Relaxed structures: Zr3Ir2NiZn2Ga

In Zr3Ir2NiZn2Ga, one Zr atom in 9 (site 1 of 2) was replaced by Sc or Hf. All runs used one cell of 27 atoms, in which the atoms and the lattice relaxed.

Zr3Ir2NiZn2Ga (Cm), relaxed in r2SCAN:
{"group": "Cm", "cell": {"a": 7.113, "b": 12.408, "c": 3.376, "beta": 90.0}, "sites": [["Ga", "2a", 0.1507, 0.5, 0.5001], ["Ir", "4b", 0.4006, 0.3343, 0.4997], ["Ni", "2a", 0.4057, 0, 0.0003], ["Zn", "4b", 0.2751, 0.1265, 0.5001], ["Zr", "2a", 0.0028, 0, 0.9999], ["Zr", "4b", 0.1008, 0.2992, 0]]}

Zr3Ir2NiZn2Ga (Cm), relaxed in PBEsol:
{"group": "Cm", "cell": {"a": 7.089, "b": 12.363, "c": 3.329, "beta": 90.0}, "sites": [["Ga", "2a", 0.1534, 0.5, 0.5001], ["Ir", "4b", 0.4007, 0.3343, 0.4997], ["Ni", "2a", 0.4053, 0, 0.0003], ["Zn", "4b", 0.2739, 0.1279, 0.5001], ["Zr", "2a", 0.0054, 0, 0.9999], ["Zr", "4b", 0.0994, 0.3001, 0]]}

Zr3Ir2NiZn2Ga (Cm), relaxed in HSE06:
{"group": "Cm", "cell": {"a": 7.234, "b": 12.572, "c": 3.272, "beta": 90.01}, "sites": [["Ga", "2a", 0.3454, 0, 0.5001], ["Ir", "4b", 0.0993, 0.1656, 0.5002], ["Ni", "2a", 0.0926, 0.5, 0.9996], ["Zn", "4b", 0.2271, 0.372, 0.4997], ["Zr", "2a", 0.499, 0.5, 0.0001], ["Zr", "4b", 0.399, 0.2006, 0.0002]]}

Sc substituting for Zr (site 1 of 2) in Zr3Ir2NiZn2Ga (Cm), 1 in 9, relaxed in r2SCAN:
27
Lattice="-3.3834 0 -7.0956 -3.3832 6.1928 3.5477 3.3832 6.1928 -3.5477" pbc="T T T"
Sc 0.005 6.193 -10.624
Zn -1.676 4.637 -8.697
Zn -1.676 7.749 -8.697
Ni 0.004 6.193 -7.719
Zr -3.378 3.701 -6.388
Zr -3.378 8.685 -6.388
Ga -1.7 6.193 -6.019
Ga 1.704 6.193 -6.004
Zn -1.713 1.564 -5.149
Zn -1.713 10.822 -5.149
Ir -5.073 4.13 -4.265
Ir -5.073 8.256 -4.265
Ir -1.698 4.144 -4.247
Ir -1.698 8.242 -4.247
Zr -3.406 6.193 -3.524
Zr 0.017 6.193 -3.541
Zr -3.387 2.496 -2.821
Zr -0.002 2.481 -2.84
Zr -3.387 9.889 -2.821
Zr -0.002 9.905 -2.84
Zn -1.687 4.647 -1.594
Zn -1.687 7.739 -1.594
Ir -1.683 2.068 -0.714
Ni -3.407 6.193 -0.671
Ni 0.016 6.193 -0.675
Ir -1.683 10.317 -0.714
Ga -1.699 6.193 1.066

Sc substituting for Zr (site 1 of 2) in Zr3Ir2NiZn2Ga (Cm), 1 in 9, relaxed in PBEsol:
27
Lattice="-3.3273 0 -7.0812 -3.3278 6.1769 3.5408 3.3278 6.1769 -3.5408" pbc="T T T"
Sc 0.006 6.177 -10.583
Zn -1.646 4.604 -8.69
Zn -1.646 7.75 -8.69
Ni 0.004 6.177 -7.708
Zr -3.322 3.707 -6.386
Zr -0.004 3.699 -6.363
Zr -3.322 8.647 -6.386
Zr -0.004 8.655 -6.363
Ga -1.672 6.177 -5.984
Ga 1.678 6.177 -5.972
Zn -1.687 1.58 -5.146
Zn -1.687 10.773 -5.146
Ir -4.992 4.122 -4.255
Ir -4.992 8.232 -4.255
Ir -1.673 4.136 -4.237
Ir -1.673 8.218 -4.237
Zr -3.35 6.177 -3.495
Zr 0.017 6.177 -3.515
Zr -0.001 2.466 -2.847
Zr -0.001 9.888 -2.847
Zn -1.658 4.615 -1.6
Zn -1.658 7.739 -1.6
Ir -1.65 2.061 -0.712
Ni -3.351 6.177 -0.675
Ni 0.018 6.177 -0.677
Ir -1.65 10.293 -0.712
Ga -1.671 6.177 1.084

Sc substituting for Zr (site 1 of 2) in Zr3Ir2NiZn2Ga (Cm), 1 in 9, relaxed in HSE06:
27
Lattice="-3.2363 0 -7.2618 -3.2378 6.3146 3.6316 3.2378 6.3146 -3.6316" pbc="T T T"
Sc 0.005 6.315 -10.869
Zn -1.62 4.698 -8.918
Zn -1.62 7.931 -8.918
Ni 0 6.315 -7.89
Zr -3.235 3.783 -6.541
Zr -0.003 3.776 -6.522
Zr -3.235 8.846 -6.541
Ga -1.64 6.315 -6.127
Ga 1.639 6.315 -6.116
Zn -1.632 1.62 -5.283
Zn -1.632 11.01 -5.283
Ir -4.854 4.213 -4.363
Ir -4.854 8.417 -4.363
Ir -1.626 4.226 -4.349
Ir -1.626 8.404 -4.349
Zr -3.255 6.315 -3.588
Zr 0.014 6.315 -3.646
Zr -3.241 2.539 -2.891
Zr 0 2.506 -2.916
Zr 0 10.123 -2.916
Zn -1.604 4.705 -1.657
Zn -1.604 7.924 -1.657
Ir -1.61 2.107 -0.732
Ni -3.243 6.315 -0.672
Ni 0.009 6.315 -0.681
Ir -1.61 10.522 -0.732
Ga -1.614 6.315 1.141

Hf substituting for Zr (site 1 of 2) in Zr3Ir2NiZn2Ga (Cm), 1 in 9, relaxed in r2SCAN:
27
Lattice="-3.3636 0 -7.1252 -3.3634 6.2012 3.5625 3.3634 6.2012 -3.5625" pbc="T T T"
Hf -0.002 6.201 -10.632
Zn -1.688 4.626 -8.727
Zn -1.688 7.776 -8.727
Ni -0.005 6.201 -7.802
Zr -3.366 3.718 -6.4
Zr -3.366 8.684 -6.4
Ga 1.696 6.201 -6.057
Ga -1.68 6.201 -6.048
Zn -1.688 1.569 -5.166
Zn -1.688 10.833 -5.166
Ir -1.682 4.147 -4.271
Ir -5.071 4.153 -4.265
Ir -5.071 8.249 -4.265
Ir -1.682 8.256 -4.271
Zr 0.012 6.201 -3.553
Zr -3.373 6.201 -3.544
Zr 0.004 2.49 -2.862
Zr 0.004 9.913 -2.862
Zr -3.365 2.496 -2.841
Zr -3.365 9.907 -2.841
Zn -1.67 4.629 -1.61
Zn -1.67 7.773 -1.61
Ir -1.654 2.046 -0.709
Ni -3.355 6.201 -0.687
Ni -0.005 6.201 -0.663
Ir -1.654 10.356 -0.709
Ga -1.7 6.201 1.085

Hf substituting for Zr (site 1 of 2) in Zr3Ir2NiZn2Ga (Cm), 1 in 9, relaxed in PBEsol:
27
Lattice="-3.3155 0 -7.1015 -3.3154 6.1827 3.5507 3.3154 6.1827 -3.5507" pbc="T T T"
Hf -0.002 6.183 -10.58
Zn -1.664 4.593 -8.707
Zn -1.664 7.773 -8.707
Ni -0.008 6.183 -7.78
Zr -3.318 3.72 -6.389
Zr -3.318 8.646 -6.389
Ga -1.655 6.183 -6.008
Ga 1.669 6.183 -6.018
Zn -1.664 1.583 -5.156
Zn -1.664 10.782 -5.156
Ir -4.996 4.141 -4.251
Ir -1.658 4.135 -4.256
Ir -4.996 8.225 -4.251
Ir -1.658 8.23 -4.256
Zr -3.324 6.183 -3.512
Zr 0.011 6.183 -3.52
Zr 0.003 2.471 -2.862
Zr 0.003 9.895 -2.862
Zr -3.317 2.476 -2.841
Zr -3.317 9.89 -2.841
Zn -1.647 4.598 -1.612
Zn -1.647 7.767 -1.612
Ir -1.632 2.041 -0.706
Ni -3.309 6.183 -0.686
Ni -0.001 6.183 -0.666
Ir -1.632 10.324 -0.706
Ga -1.672 6.183 1.098

Hf substituting for Zr (site 1 of 2) in Zr3Ir2NiZn2Ga (Cm), 1 in 9, relaxed in HSE06:
27
Lattice="-3.2669 0 -7.2386 -3.2662 6.2843 3.619 3.2662 6.2843 -3.619" pbc="T T T"
Hf -0.002 6.284 -10.827
Zn -1.642 4.671 -8.882
Zn -1.642 7.898 -8.882
Ni -0.011 6.284 -7.916
Zr -3.267 3.766 -6.505
Zr -3.267 8.803 -6.505
Ga -1.634 6.284 -6.117
Ga 1.64 6.284 -6.126
Zn -1.637 1.606 -5.262
Zn -1.637 10.962 -5.262
Ir -4.913 4.207 -4.335
Ir -1.634 4.201 -4.338
Ir -4.913 8.362 -4.335
Ir -1.634 8.367 -4.338
Zr -3.272 6.284 -3.608
Zr 0.006 6.284 -3.621
Zr -3.268 2.525 -2.885
Zr 0.002 2.515 -2.899
Zr -3.268 10.044 -2.885
Zr 0.002 10.054 -2.899
Zn -1.624 4.674 -1.649
Zn -1.624 7.894 -1.649
Ir -1.618 2.078 -0.721
Ni -3.257 6.284 -0.677
Ni -0.002 6.284 -0.665
Ir -1.618 10.491 -0.721
Ga -1.638 6.284 1.127
